In3PAs2 (Pmm2)

The starting structure is that of InAs (F-43m), with 1/3 of the As replaced by P in one ordered arrangement.

Method
r2SCAN: meta-GGA DFT (our DFT code), gave the structure
HSE06: hybrid DFT (our DFT code), at the r2SCAN geometry
PBEsol: plane-wave DFT (our DFT code), relaxed for itself

Computing times, on virtual CPUs of a shared Intel Xeon (Granite Rapids) server
Method | k-points | One run
r2SCAN (our DFT code) | 6×2×5 | 3.2 min on 2 CPUs
r2SCAN (VASP) | 6×2×5 | not given
PBEsol (our DFT code) | 6×2×5 | 3.5 min on 1 CPU
r2SCAN+D3(BJ) (VASP) | 6×2×5 | not given
HSE06 (our DFT code) | 4×1×3 | 7.7 min on 1 CPU
One run is the wall time to compute the 12-atom cell from scratch, at fixed geometry with those k-points, plus any analysis of its bands, orbitals and charges, which differs between methods.

The formation energy's elemental references include orthorhombic P.

Structure
Orthorhombic, Pmm2 (No. 25), with a = 4.273 Å, b = 12.824 Å, c = 6.031 Å
P 2g (0, 0.3356, 0.000)
As 2h (1/2, 0.1695, 0.500), 1a (0, 0, 0.001), 1d (1/2, 1/2, 0.501)
In 2h (1/2, 0.3345, 0.760), 2g (0, 0.1718, 0.245), 1c (1/2, 0, 0.746), 1b (0, 1/2, 0.245)

Properties
Property | r2SCAN | HSE06 | PBEsol
Band gap (eV) | 0.35 | 0.66 | 0.00
Formation energy (eV/atom) | −0.381 | n/a | −0.194
Volume per atom (Å³) | 27.54 | n/a | 27.24
Bulk modulus (GPa) | n/a | n/a | 59

In r2SCAN the gap is direct; the valence edge is mainly As p; the conduction edge is mainly In s and As s.

Experiment
The measured band gap is 0.64 eV (Li, 1974; one of 2 reports; on samples of about this composition whose sites are disordered), while HSE06 gives 0.66 eV.

Stability
At 0 K, r2SCAN finds no imaginary vibration at the zone centre.